Relaxed structures: Sc4GaAl3N8

In Sc4GaAl3N8, one N atom in 24 (site 6 of 8) was replaced by C, Si or P. All runs used one cell of 48 atoms, in which the atoms and the lattice relaxed.

Sc4GaAl3N8 (Cm), relaxed in HSE06:
{"group": "Cm", "cell": {"a": 11.377, "b": 3.348, "c": 11.384, "beta": 116.96}, "sites": [["Al", "2a", 0.0295, 0, 0.2846], ["Al", "2a", 0.0705, 0.5, 0.0775], ["Al", "2a", 0.2904, 0, 0.0418], ["Ga", "2a", 0.3503, 0.5, 0.8439], ["N", "2a", 0.168, 0, 0.1189], ["N", "2a", 0.2078, 0, 0.4198], ["N", "2a", 0.2166, 0.5, 0.6587], ["N", "2a", 0.2562, 0.5, 0.9528], ["N", "2a", 0.4316, 0.5, 0.3868], ["N", "2a", 0.4513, 0, 0.8982], ["N", "2a", 0.4723, 0, 0.1843], ["N", "2a", 0.4991, 0.5, 0.6802], ["Sc", "2a", 0.0641, 0.5, 0.7937], ["Sc", "2a", 0.1037, 0, 0.5733], ["Sc", "2a", 0.3085, 0.5, 0.5348], ["Sc", "2a", 0.3199, 0, 0.3106]]}

Sc4GaAl3N8 (Cm), relaxed in r2SCAN+D3(BJ)-ATM:
{"group": "Cm", "cell": {"a": 11.344, "b": 3.343, "c": 11.357, "beta": 116.72}, "sites": [["Al", "2a", 0.0289, 0, 0.2846], ["Al", "2a", 0.0701, 0.5, 0.0775], ["Al", "2a", 0.2902, 0, 0.0417], ["Ga", "2a", 0.351, 0.5, 0.8438], ["N", "2a", 0.167, 0, 0.1184], ["N", "2a", 0.2067, 0, 0.4196], ["N", "2a", 0.2172, 0.5, 0.6596], ["N", "2a", 0.257, 0.5, 0.9534], ["N", "2a", 0.4311, 0.5, 0.3873], ["N", "2a", 0.4517, 0, 0.8984], ["N", "2a", 0.4715, 0, 0.1845], ["N", "2a", 0.4993, 0.5, 0.6803], ["Sc", "2a", 0.0653, 0.5, 0.7937], ["Sc", "2a", 0.1044, 0, 0.5729], ["Sc", "2a", 0.3093, 0.5, 0.5343], ["Sc", "2a", 0.3193, 0, 0.31]]}

C substituting for N (site 6 of 8) in Sc4GaAl3N8 (Cm), 1 in 24, spin-polarized, relaxed in HSE06:
48
Lattice="-5.6228 5.0551 0.3658 -5.6228 -5.0551 0.3658 5.5567 0 9.8319" pbc="T T T"
Al -3.051 -0.011 0.619
Al -8.659 -1.685 0.984
Al -8.674 1.696 0.985
Al -5.989 -3.369 1.177
Al -5.989 -0.001 1.177
Al -5.981 3.37 1.179
N -1.21 -0.003 1.289
N -6.826 -1.685 1.674
N -6.833 1.688 1.655
N -4.259 -3.365 2.171
N -4.259 -0.005 2.171
N -4.258 3.37 2.169
Al 1.255 0.002 2.81
Al -4.369 -1.685 3.191
Al -4.368 1.683 3.176
Sc -1.891 0.013 3.259
Sc -7.514 1.672 3.625
Sc -7.495 -1.685 3.652
N -2.656 -1.685 4.117
N -2.671 1.69 4.135
N 0.018 0.026 4.251
N -8.294 -0.005 4.501
N -5.605 1.659 4.617
N -5.585 -1.685 4.677
Sc -0.494 -1.685 5.354
Sc -0.519 1.675 5.491
Sc 2.007 -0.001 5.703
Sc -6.142 0.01 5.856
Sc -3.607 -1.685 6.056
Sc -3.616 1.686 6.069
N 1.206 -1.685 6.623
N 1.261 1.685 6.656
N -4.362 0 7.022
C -1.751 -1.685 7.072
N -1.828 1.722 7.059
N -1.828 5.018 7.059
Sc -1.995 -3.442 8.247
Sc -1.995 0.072 8.247
Sc -1.97 3.37 8.221
Ga 0.689 -1.685 8.527
Ga 0.721 1.69 8.552
Ga -4.901 -0.005 8.918
N -0.099 -3.378 9.168
N -0.099 0.008 9.168
N -0.086 3.37 9.172
N 2.386 -1.685 9.556
N 2.398 1.676 9.591
N -3.225 0.009 9.957

C substituting for N (site 6 of 8) in Sc4GaAl3N8 (Cm), 1 in 24, spin-polarized, relaxed in PBEsol:
48
Lattice="-5.5437 5.0737 0.4242 -5.5437 -5.0737 0.4242 5.3726 0 9.7744" pbc="T T T"
Al -3.028 -0.012 0.635
Al -8.55 -1.691 1.061
Al -8.572 1.703 1.059
Al -5.924 -3.384 1.237
Al -5.924 0.001 1.237
Al -5.913 3.382 1.236
N -1.178 -0.005 1.319
N -6.722 1.697 1.744
N -6.711 -1.691 1.763
N -4.192 -3.378 2.228
N -4.192 -0.004 2.228
N -4.185 3.382 2.226
Al 1.186 0.002 2.794
Al -4.361 -1.691 3.234
Al -4.358 1.69 3.219
Sc -1.921 0.011 3.271
Sc -7.45 -1.691 3.719
Sc -7.465 1.68 3.695
N -2.633 -1.691 4.171
N -2.644 1.695 4.186
N -0.02 0.024 4.27
N -8.188 -0.004 4.61
N -5.547 -1.691 4.749
N -5.564 1.667 4.694
Sc -0.562 -1.691 5.362
Sc -0.593 1.683 5.483
Sc 1.909 0.004 5.664
Sc -6.136 0.008 5.907
Sc -3.618 -1.691 6.087
Sc -3.635 1.688 6.088
N 1.167 -1.691 6.615
N 1.209 1.692 6.649
C -1.762 -1.691 7.116
N -4.335 -0.001 7.073
N -1.853 1.727 7.086
N -1.853 5.038 7.086
Sc -2.077 3.382 8.222
Sc -2.086 -3.452 8.251
Sc -2.086 0.07 8.251
Ga 0.539 -1.691 8.488
Ga 0.591 1.701 8.52
Ga -4.952 -0.01 8.945
N -0.181 -3.396 9.173
N -0.181 0.014 9.173
N -0.178 3.382 9.173
N 2.254 -1.691 9.531
N 2.279 1.683 9.571
N -3.265 0.008 9.995

C substituting for N (site 6 of 8) in Sc4GaAl3N8 (Cm), 1 in 24, spin-polarized, relaxed in r2SCAN:
48
Lattice="-5.6498 5.0489 0.3517 -5.6498 -5.0489 0.3517 5.61 0 9.8625" pbc="T T T"
Al -3.063 -0.01 0.616
Al -8.699 -1.683 0.968
Al -8.713 1.693 0.968
Al -6.013 -3.365 1.166
Al -6.013 -0.001 1.166
Al -6.006 3.366 1.167
N -1.222 -0.003 1.278
N -6.865 -1.683 1.649
N -6.872 1.686 1.629
N -4.284 -3.361 2.158
N -4.284 -0.005 2.158
N -4.283 3.366 2.156
Al 1.279 0.002 2.818
Al -4.371 -1.683 3.184
Al -4.371 1.681 3.169
Sc -1.876 0.013 3.263
Sc -7.506 -1.683 3.642
Sc -7.526 1.67 3.614
N -2.664 -1.683 4.111
N -2.679 1.688 4.128
N 0.033 0.026 4.252
N -8.329 -0.005 4.48
N -5.617 1.657 4.604
N -5.596 -1.683 4.665
Sc -0.475 -1.683 5.368
Sc -0.501 1.673 5.502
Sc 2.035 -0.001 5.72
Sc -6.151 0.01 5.853
Sc -3.61 -1.683 6.057
Sc -3.615 1.684 6.072
N 1.222 -1.683 6.641
N 1.276 1.683 6.673
N -4.374 0 7.025
C -1.751 -1.683 7.075
N -1.825 1.72 7.063
N -1.825 5.012 7.063
Sc -1.954 3.366 8.235
Sc -1.977 -3.436 8.261
Sc -1.977 0.07 8.261
Ga 0.719 -1.683 8.547
Ga 0.752 1.688 8.572
Ga -4.897 -0.005 8.924
N -0.078 -3.374 9.183
N -0.078 0.008 9.183
N -0.066 3.366 9.187
N 2.414 -1.683 9.579
N 2.425 1.674 9.614
N -3.225 0.009 9.965

C substituting for N (site 6 of 8) in Sc4GaAl3N8 (Cm), 1 in 24, spin-polarized, relaxed in r2SCAN+D3(BJ)-ATM:
48
Lattice="-5.6139 5.0438 0.3709 -5.6139 -5.0438 0.3709 5.5386 0 9.8261" pbc="T T T"
Al -3.047 -0.01 0.621
Al -8.646 -1.681 0.993
Al -8.661 1.692 0.992
Al -5.978 -3.362 1.184
Al -5.978 0 1.184
Al -5.97 3.363 1.185
N -1.207 -0.003 1.283
N -6.814 -1.681 1.673
N -6.821 1.685 1.654
N -4.251 -3.358 2.174
N -4.251 -0.005 2.174
N -4.249 3.363 2.172
Al 1.257 0.002 2.808
Al -4.358 -1.681 3.193
Al -4.357 1.679 3.178
Sc -1.884 0.013 3.257
Sc -7.498 1.669 3.627
Sc -7.479 -1.681 3.654
N -2.651 -1.681 4.121
N -2.665 1.686 4.139
N 0.023 0.026 4.247
N -8.279 -0.005 4.51
N -5.591 1.656 4.618
N -5.572 -1.681 4.677
Sc -0.501 -1.681 5.356
Sc -0.528 1.672 5.488
Sc 1.995 0 5.698
Sc -6.142 0.009 5.859
Sc -3.61 -1.681 6.057
Sc -3.619 1.682 6.069
N 1.2 -1.681 6.63
N 1.254 1.681 6.663
N -4.36 0 7.034
C -1.754 -1.681 7.074
N -1.831 1.718 7.06
N -1.831 5.007 7.06
Sc -1.986 3.363 8.224
Sc -2.008 -3.433 8.25
Sc -2.008 0.07 8.25
Ga 0.671 -1.681 8.526
Ga 0.705 1.687 8.55
Ga -4.909 -0.006 8.921
N -0.109 -3.371 9.17
N -0.109 0.008 9.17
N -0.098 3.363 9.174
N 2.365 -1.681 9.558
N 2.378 1.673 9.593
N -3.236 0.008 9.964

Si substituting for N (site 6 of 8) in Sc4GaAl3N8 (Cm), 1 in 24, spin-polarized, relaxed in HSE06 (doubtful: the cells may differ in a second way, such as a distortion that only some of them made, so their differences needn't come from the stated change):
48
Lattice="-5.5248 5.0967 0.4239 -5.5248 -5.0967 0.4239 5.3672 0 10.0389" pbc="T T T"
Al -3.058 -0.002 0.643
Al -8.491 -1.699 1.109
Al -8.583 1.701 1.067
Al -5.932 -3.458 1.343
Al -5.932 0.061 1.343
Al -5.912 3.398 1.277
N -1.241 -0.038 1.356
N -6.766 1.737 1.78
N -6.677 -1.699 1.856
N -4.175 -3.401 2.279
N -4.175 0.004 2.279
N -4.197 3.398 2.272
Al 1.195 0.015 2.84
Al -4.359 -1.699 3.339
Sc -2.006 0.081 3.287
Al -4.33 1.684 3.264
Sc -7.531 1.618 3.711
Sc -7.391 -1.699 3.859
N -2.612 -1.699 4.173
N -0.035 0.184 4.21
N -2.674 1.729 4.302
N -5.56 1.515 4.633
N -8.199 -0.03 4.726
Sc -0.475 -1.699 4.843
N -5.505 -1.699 4.905
Sc -0.612 1.663 5.663
Sc 1.869 0.015 5.815
Sc -6.137 0.036 6.087
Sc -3.513 -1.699 6.243
Sc -3.656 1.684 6.239
N 0.889 -1.699 6.447
N 1.217 1.727 6.86
Si -0.88 -1.699 7.134
N -4.308 -0.028 7.284
N -1.905 1.787 7.303
N -1.905 5.009 7.303
Sc -2.032 -3.524 8.51
Sc -2.032 0.126 8.51
Sc -2.021 3.398 8.495
Ga 0.648 1.745 8.79
Ga 0.395 -1.699 9.11
Ga -4.877 -0.046 9.214
N -0.166 3.398 9.465
N -0.165 -3.535 9.59
N -0.165 0.137 9.59
N 2.198 -1.699 9.778
N 2.317 1.709 9.845
N -3.208 -0.01 10.269

Si substituting for N (site 6 of 8) in Sc4GaAl3N8 (Cm), 1 in 24, spin-polarized, relaxed in PBEsol (doubtful: the cells may differ in a second way, such as a distortion that only some of them made, so their differences needn't come from the stated change):
48
Lattice="-5.4835 5.1072 0.4398 -5.4835 -5.1072 0.4398 5.2925 0 9.9632" pbc="T T T"
Al -3.019 -0.004 0.653
Al -8.435 -1.702 1.128
Al -8.503 1.706 1.093
Al -5.883 -3.443 1.31
Al -5.883 0.038 1.31
Al -5.855 3.405 1.301
N -1.19 -0.023 1.352
N -6.673 1.725 1.791
N -6.605 -1.702 1.865
N -4.137 -3.411 2.273
N -4.137 0.006 2.273
N -4.14 3.405 2.294
Al 1.173 0.016 2.829
Al -4.353 -1.702 3.298
Sc -1.989 0.084 3.279
Al -4.311 1.686 3.269
Sc -7.472 1.619 3.719
Sc -7.373 -1.702 3.855
N -2.592 -1.702 4.135
N -0.026 0.173 4.237
N -2.644 1.726 4.321
N -5.51 1.53 4.677
N -8.128 -0.024 4.761
N -5.48 -1.702 4.887
Sc -0.507 -1.702 4.857
Sc -0.661 1.686 5.614
Sc 1.794 -0.005 5.798
Sc -6.145 0.016 6.053
Sc -3.549 -1.702 6.157
Sc -3.69 1.707 6.238
N 0.766 -1.702 6.632
N 1.214 1.731 6.816
Si -1.077 -1.702 7.101
N -4.269 -0.028 7.256
N -1.919 1.807 7.275
N -1.919 5.003 7.275
Sc -2.107 -3.562 8.461
Sc -2.107 0.157 8.461
Sc -2.004 3.405 8.468
Ga 0.6 1.738 8.711
Ga 0.454 -1.702 8.917
Ga -4.884 -0.036 9.151
N -0.153 3.405 9.419
N -0.176 -3.503 9.457
N -0.176 0.098 9.457
N 2.202 -1.702 9.731
N 2.275 1.708 9.794
N -3.209 -0.006 10.234

Si substituting for N (site 6 of 8) in Sc4GaAl3N8 (Cm), 1 in 24, spin-polarized, relaxed in r2SCAN (doubtful: the cells may differ in a second way, such as a distortion that only some of them made, so their differences needn't come from the stated change):
48
Lattice="-5.5487 5.0913 0.4111 -5.5487 -5.0913 0.4111 5.4154 0 10.0618" pbc="T T T"
Al -3.063 -0.004 0.641
Al -8.527 -1.697 1.097
Al -8.611 1.701 1.052
Al -5.946 -3.449 1.327
N -1.244 -0.035 1.341
Al -5.946 0.054 1.327
Al -5.929 3.394 1.266
N -6.71 -1.697 1.829
N -6.792 1.732 1.753
N -4.19 -3.395 2.267
N -4.19 0.001 2.267
N -4.216 3.394 2.262
Al 1.22 0.015 2.847
Al -4.355 -1.697 3.332
Sc -1.989 0.082 3.287
Al -4.329 1.682 3.258
Sc -7.538 1.615 3.698
Sc -7.4 -1.697 3.847
N -2.611 -1.697 4.169
N -0.02 0.185 4.21
N -2.679 1.727 4.297
N -5.569 1.512 4.622
N -8.228 -0.03 4.708
N -5.512 -1.697 4.89
Sc -0.463 -1.697 4.855
Sc -0.597 1.665 5.668
Sc 1.889 0.011 5.831
Sc -6.146 0.032 6.079
Sc -3.515 -1.697 6.24
Sc -3.659 1.686 6.242
N 0.886 -1.697 6.493
N 1.233 1.723 6.874
Si -0.905 -1.697 7.143
N -4.316 -0.026 7.286
N -1.904 1.788 7.302
N -1.904 5.001 7.302
Sc -2.03 -3.526 8.522
Sc -2.03 0.132 8.522
Sc -2.003 3.394 8.506
Ga 0.672 1.74 8.804
Ga 0.427 -1.697 9.091
Ga -4.877 -0.043 9.215
N -0.145 3.394 9.475
N -0.148 -3.526 9.588
N -0.148 0.132 9.588
N 2.223 -1.697 9.793
N 2.337 1.707 9.865
N -3.212 -0.01 10.276

Si substituting for N (site 6 of 8) in Sc4GaAl3N8 (Cm), 1 in 24, spin-polarized, relaxed in r2SCAN+D3(BJ)-ATM (doubtful: the cells may differ in a second way, such as a distortion that only some of them made, so their differences needn't come from the stated change):
48
Lattice="-5.5194 5.0841 0.4249 -5.5194 -5.0841 0.4249 5.359 0 10.0254" pbc="T T T"
Al -3.053 -0.002 0.644
Al -8.485 -1.695 1.115
Al -8.573 1.697 1.069
Al -5.921 -3.444 1.336
N -1.234 -0.035 1.345
Al -5.921 0.055 1.336
Al -5.902 3.389 1.278
N -6.668 -1.695 1.847
N -6.754 1.73 1.77
N -4.17 -3.393 2.274
N -4.17 0.004 2.274
N -4.19 3.389 2.272
Al 1.202 0.015 2.837
Al -4.349 -1.695 3.329
Sc -1.991 0.082 3.282
Al -4.317 1.68 3.261
Sc -7.511 1.613 3.707
Sc -7.377 -1.695 3.853
N -2.606 -1.695 4.163
N -0.023 0.185 4.208
N -2.668 1.724 4.302
N -5.543 1.51 4.633
N -8.187 -0.029 4.727
Sc -0.474 -1.695 4.846
N -5.492 -1.695 4.894
Sc -0.616 1.664 5.654
Sc 1.859 0.013 5.811
Sc -6.135 0.031 6.079
Sc -3.513 -1.695 6.227
Sc -3.661 1.681 6.236
N 0.871 -1.695 6.496
N 1.217 1.722 6.861
Si -0.924 -1.695 7.125
N -4.303 -0.028 7.285
N -1.906 1.784 7.294
N -1.906 4.995 7.294
Sc -2.053 -3.517 8.503
Sc -2.053 0.127 8.503
Sc -2.026 3.389 8.491
Ga 0.636 1.739 8.778
Ga 0.401 -1.695 9.068
Ga -4.883 -0.044 9.203
N -0.169 3.389 9.456
N -0.167 -3.52 9.567
N -0.167 0.13 9.567
N 2.191 -1.695 9.771
N 2.302 1.707 9.84
N -3.217 -0.012 10.264

P substituting for N (site 6 of 8) in Sc4GaAl3N8 (Cm), 1 in 24, relaxed in HSE06:
48
Lattice="-5.9448 4.9943 0.151 -5.9448 -4.9943 0.151 6.2629 0 10.0248" pbc="T T T"
Al -3.247 -0.019 0.54
Al -9.144 -1.665 0.701
Al -9.191 1.683 0.691
Al -6.306 -3.338 0.995
Al -6.306 0.008 0.995
Al -6.323 3.33 0.967
N -1.37 0.002 1.203
N -7.279 -1.665 1.416
N -7.315 1.663 1.354
N -4.597 -3.331 1.945
N -4.597 0.002 1.945
N -4.564 3.33 1.952
Al 1.416 0.017 2.827
Al -4.606 -1.665 2.96
Al -4.529 1.647 2.978
Sc -1.882 -0.023 3.243
Sc -7.827 1.687 3.394
Sc -7.784 -1.665 3.456
N -2.944 -1.665 3.831
N -2.844 1.656 3.966
N -8.789 0.009 4.117
N 0.05 0.04 4.118
N -5.895 1.625 4.269
N -5.861 -1.665 4.462
Sc 0.134 -1.665 5.227
Sc -0.28 1.579 5.503
Sc -6.225 0.086 5.654
Sc -3.805 -1.665 5.776
Sc 2.535 0.064 5.884
Sc -3.41 1.601 6.035
N 1.687 -1.665 6.616
N 1.435 1.647 6.619
P -1.616 -1.665 6.818
N -4.51 0.018 6.77
N -1.654 1.682 7.039
N -1.654 4.977 7.039
Sc -1.603 3.33 8.207
Sc -1.521 -3.489 8.372
Sc -1.521 0.16 8.372
Ga 1.215 -1.665 8.555
Ga 1.243 1.691 8.584
Ga -4.702 -0.026 8.735
N 0.369 -3.343 9.184
N 0.369 0.013 9.184
N 0.307 3.33 9.151
N 2.907 -1.665 9.604
N 2.907 1.661 9.643
N -3.037 0.003 9.794

P substituting for N (site 6 of 8) in Sc4GaAl3N8 (Cm), 1 in 24, relaxed in PBEsol:
48
Lattice="-5.8223 5.0254 0.2357 -5.8223 -5.0254 0.2357 5.9892 0 9.9602" pbc="T T T"
Al -3.181 -0.024 0.57
Al -8.939 -1.675 0.818
Al -9.003 1.699 0.806
Al -6.193 3.35 1.045
Al -6.17 -3.361 1.088
Al -6.17 0.01 1.088
N -1.312 -0.002 1.231
N -7.088 -1.675 1.524
N -7.134 1.677 1.467
N -4.457 -3.349 2.046
N -4.457 -0.001 2.046
N -4.435 3.35 2.041
Al 1.379 0.01 2.825
Al -4.519 -1.675 3.056
Al -4.443 1.665 3.061
Sc -1.879 -0.019 3.25
Sc -7.668 -1.675 3.54
Sc -7.701 1.694 3.486
N -2.84 -1.675 3.953
N -2.751 1.663 4.046
N 0.048 0.043 4.161
N -8.574 0.012 4.282
N -5.775 1.633 4.397
N -5.777 -1.675 4.551
Sc -0.072 -1.675 5.248
Sc -0.426 1.609 5.489
Sc -6.248 0.066 5.725
Sc 2.311 0.061 5.81
Sc -3.814 -1.675 5.867
Sc -3.512 1.615 6.046
N 1.516 -1.675 6.597
N 1.294 1.668 6.616
N 4.063 -0.024 6.818
N -4.529 0.007 6.852
P -1.663 -1.675 6.974
N -1.759 1.699 7.053
Sc -1.767 3.35 8.2
Sc -1.663 -3.552 8.408
Sc -1.663 0.202 8.408
Ga 0.997 -1.675 8.526
Ga 1.058 1.708 8.568
Ga -4.764 -0.033 8.803
N 0.226 -3.374 9.207
N 0.226 0.024 9.207
N 0.142 3.35 9.153
N 2.704 -1.675 9.578
N 2.71 1.671 9.644
N -3.112 0.004 9.88

P substituting for N (site 6 of 8) in Sc4GaAl3N8 (Cm), 1 in 24, relaxed in r2SCAN:
48
Lattice="-5.9458 4.9973 0.1562 -5.9458 -4.9973 0.1562 6.2555 0 10.0366" pbc="T T T"
Al -3.244 -0.016 0.543
Al -9.147 -1.666 0.712
Al -9.19 1.682 0.699
Al -6.306 -3.34 1.004
Al -6.306 0.009 1.004
Al -6.322 3.332 0.969
N -1.369 0 1.202
N -7.28 -1.666 1.414
N -7.314 1.665 1.358
N -4.593 -3.332 1.951
N -4.593 0.001 1.951
N -4.568 3.332 1.96
Al 1.42 0.017 2.829
Al -4.604 -1.666 2.969
Al -4.526 1.649 2.986
Sc -1.879 -0.022 3.248
Sc -7.825 1.688 3.404
Sc -7.785 -1.666 3.462
N -2.942 -1.666 3.84
N -2.845 1.656 3.973
N -8.79 0.009 4.129
N 0.057 0.039 4.124
N -5.889 1.627 4.281
N -5.86 -1.666 4.467
Sc 0.119 -1.666 5.241
Sc -0.29 1.583 5.508
Sc -6.236 0.083 5.664
Sc -3.81 -1.666 5.792
Sc 2.521 0.063 5.887
Sc -3.425 1.602 6.043
N 1.678 -1.666 6.634
N 1.425 1.649 6.637
P -1.622 -1.666 6.842
N -4.521 0.016 6.793
N -1.665 1.684 7.049
N -1.665 4.979 7.049
Sc -1.618 3.332 8.22
Sc -1.534 -3.493 8.388
Sc -1.534 0.161 8.388
Ga 1.207 -1.666 8.572
Ga 1.232 1.689 8.6
Ga -4.714 -0.023 8.756
N 0.36 -3.343 9.204
N 0.36 0.012 9.204
N 0.3 3.332 9.163
N 2.897 -1.666 9.625
N 2.896 1.665 9.661
N -3.05 0.001 9.817

P substituting for N (site 6 of 8) in Sc4GaAl3N8 (Cm), 1 in 24, relaxed in r2SCAN+D3(BJ)-ATM:
48
Lattice="-5.9122 4.9934 0.17 -5.9122 -4.9934 0.17 6.1961 0 10.0041" pbc="T T T"
Al -3.227 -0.018 0.548
Al -9.09 -1.664 0.731
Al -9.139 1.683 0.718
Al -6.268 -3.339 1.017
Al -6.268 0.01 1.017
Al -6.287 3.329 0.985
N -1.355 0.001 1.201
N -7.226 -1.664 1.427
N -7.267 1.664 1.371
N -4.561 -3.33 1.966
N -4.561 0.001 1.966
N -4.534 3.329 1.971
Al 1.414 0.015 2.823
Al -4.578 -1.664 2.976
Al -4.498 1.649 2.993
Sc -1.874 -0.022 3.239
Sc -7.786 1.686 3.409
Sc -7.748 -1.664 3.466
N -2.919 -1.664 3.853
N -2.819 1.654 3.98
N -8.731 0.01 4.15
N 0.059 0.041 4.122
N -5.853 1.623 4.292
N -5.832 -1.664 4.471
Sc 0.086 -1.664 5.233
Sc -0.318 1.585 5.494
Sc -6.23 0.08 5.664
Sc -3.806 -1.664 5.794
Sc 2.477 0.064 5.862
Sc -3.435 1.601 6.032
N 1.646 -1.664 6.616
N 1.395 1.65 6.62
N -4.518 0.014 6.79
P -1.628 -1.664 6.851
N 4.232 -0.018 6.868
N -1.68 1.683 7.038
Sc -1.642 3.329 8.203
Sc -1.554 -3.496 8.379
Sc -1.554 0.167 8.379
Ga 1.168 -1.664 8.547
Ga 1.197 1.69 8.577
Ga -4.715 -0.026 8.747
N 0.27 3.329 9.148
N 0.336 -3.342 9.187
N 0.336 0.013 9.187
N 2.855 -1.664 9.6
N 2.855 1.663 9.641
N -3.057 0.002 9.811
